Relaxed structures: Ni2Se3S

The S and Se atoms of Ni2Se3S were arranged in different patterns on the sites that they share. All patterns used one cell of 12 atoms with 8 of these sites, and the atoms and the lattice relaxed.

Ni2Se3S (C2/m), C2/m order with 42% unlike pairs, relaxed in r2SCAN+D3(BJ) (VASP):
{"group": "C2/m", "cell": {"a": 11.48, "b": 3.495, "c": 11.484, "beta": 116.44}, "sites": [["Ni", "4i", 0.1202, 0, 0.3718], ["Ni", "4i", 0.1241, 0.5, 0.8713], ["S", "4i", 0.0951, 0.5, 0.2354], ["Se", "4i", 0.1099, 0, 0.7266], ["Se", "4i", 0.144, 0, 0.0185], ["Se", "4i", 0.1478, 0.5, 0.5228]]}

Ni2Se3S (C2/m), C2/m order with 42% unlike pairs, relaxed in rev-vdW-DF2 (VASP):
{"group": "C2/m", "cell": {"a": 11.357, "b": 3.532, "c": 11.352, "beta": 114.85}, "sites": [["Ni", "4i", 0.1208, 0, 0.3701], ["Ni", "4i", 0.1234, 0.5, 0.8721], ["S", "4i", 0.097, 0.5, 0.2327], ["Se", "4i", 0.1107, 0, 0.7256], ["Se", "4i", 0.1431, 0, 0.0214], ["Se", "4i", 0.1459, 0.5, 0.523]]}

Ni2Se3S (Cm), relaxed in r2SCAN+D3(BJ) (VASP):
{"group": "Cm", "cell": {"a": 11.459, "b": 3.495, "c": 6.044, "beta": 121.58}, "sites": [["Ni", "2a", 0.2403, 0, 0.7434], ["Ni", "2a", 0.2416, 0.5, 0.232], ["S", "2a", 0.3528, 0, 0.1804], ["Se", "2a", 0.1095, 0.5, 0.7723], ["Se", "2a", 0.1175, 0, 0.2829], ["Se", "2a", 0.367, 0.5, 0.6971]]}

Ni2Se3S (Cm), relaxed in rev-vdW-DF2 (VASP):
{"group": "Cm", "cell": {"a": 11.355, "b": 3.531, "c": 6.111, "beta": 122.46}, "sites": [["Ni", "2a", 0.2579, 0, 0.768], ["Ni", "2a", 0.2595, 0.5, 0.256], ["S", "2a", 0.1445, 0.5, 0.8164], ["Se", "2a", 0.1301, 0, 0.2996], ["Se", "2a", 0.3854, 0.5, 0.7205], ["Se", "2a", 0.3937, 0, 0.2313]]}

Ni2Se3S (C2/m), C2/m order with 33% unlike pairs, relaxed in r2SCAN+D3(BJ) (VASP):
{"group": "C2/m", "cell": {"a": 11.519, "b": 3.496, "c": 11.506, "beta": 116.73}, "sites": [["Ni", "2a", 0, 0, 0], ["Ni", "2d", 0, 0.5, 0.5], ["Ni", "4i", 0.2422, 0, 0.7446], ["S", "4i", 0.2179, 0.5, 0.6095], ["Se", "4i", 0.0119, 0, 0.6443], ["Se", "4i", 0.0253, 0.5, 0.1497], ["Se", "4i", 0.2307, 0, 0.1054]]}

Ni2Se3S (C2/m), C2/m order with 33% unlike pairs, relaxed in rev-vdW-DF2 (VASP):
{"group": "C2/m", "cell": {"a": 11.385, "b": 3.534, "c": 11.405, "beta": 115.2}, "sites": [["Ni", "2a", 0, 0, 0], ["Ni", "2d", 0, 0.5, 0.5], ["Ni", "4i", 0.2421, 0, 0.7435], ["S", "4i", 0.2193, 0.5, 0.608], ["Se", "4i", 0.0101, 0, 0.6458], ["Se", "4i", 0.0234, 0.5, 0.1509], ["Se", "4i", 0.2324, 0, 0.1048]]}

Ni2Se3S (C2/m), C2/m order with 29% unlike pairs, relaxed in r2SCAN+D3(BJ) (VASP):
{"group": "C2/m", "cell": {"a": 11.502, "b": 3.495, "c": 11.434, "beta": 116.31}, "sites": [["Ni", "4i", 0.1229, 0, 0.8716], ["Ni", "4i", 0.132, 0.5, 0.3849], ["S", "4i", 0.1504, 0, 0.5188], ["Se", "4i", 0.1, 0.5, 0.7227], ["Se", "4i", 0.1073, 0, 0.2344], ["Se", "4i", 0.1459, 0.5, 0.0207]]}

Ni2Se3S (C2/m), C2/m order with 29% unlike pairs, relaxed in rev-vdW-DF2 (VASP):
{"group": "C2/m", "cell": {"a": 11.389, "b": 3.531, "c": 11.299, "beta": 114.72}, "sites": [["Ni", "4i", 0.123, 0.5, 0.3713], ["Ni", "4i", 0.132, 0, 0.8858], ["S", "4i", 0.1494, 0.5, 0.0209], ["Se", "4i", 0.1014, 0, 0.2204], ["Se", "4i", 0.1083, 0.5, 0.733], ["Se", "4i", 0.1448, 0, 0.5225]]}
